Ru4N3 (I4/mmm)

Ru4N3 was built from Nb4N3 (I4/mmm) by replacing Nb by Ru.

The geometry is from PBEsol (GPAW, 850 eV cutoff) under symmetry constraints.

Computing times, on virtual CPUs of a shared server
Method | k-points | One run
PBEsol (GPAW) | 12×12×12 | 3 min on 8 CPUs
One run is the wall time to compute the 7-atom cell from scratch, at fixed geometry with those k-points, plus any analysis of its bands, orbitals and charges, which differs between methods.

A machine-learned potential finds that this structure, once disturbed, distorts and gains at least 308 meV per atom. Relaxed with PBEsol (VASP) in place of PBEsol (GPAW), this cell has proportions that differ by 3%, so its geometry is uncertain. The density of states is a broadened average over interpolated bands, and can be 20% or more from the value at the Fermi level itself.

The crystal is tetragonal (I4/mmm). Its primitive cell in extended XYZ format, in Å:
7
Lattice="-2.0246 2.0246 4.4085 2.0246 -2.0246 4.4085 2.0246 2.0246 -4.4085" pbc="T T T"
N 2.025 0 2.204
N 0 2.025 2.204
N 0 0 0
Ru 2.025 0 0
Ru 0 0 6.239
Ru 0 0 2.578
Ru 0 2.025 0

Method | Formation energy (eV/atom) | Volume per atom (Å³) | Density of states at E_F (states/eV per atom)
PBEsol | 0.521 | 10.33 | 1.08

It has no band gap in PBEsol, and the states at the Fermi level are mainly Ru d. The machine-learned potential MACE-MPA-0 has no result, as it relaxes the crystal to another structure.

In PBEsol it is unstable against its elements.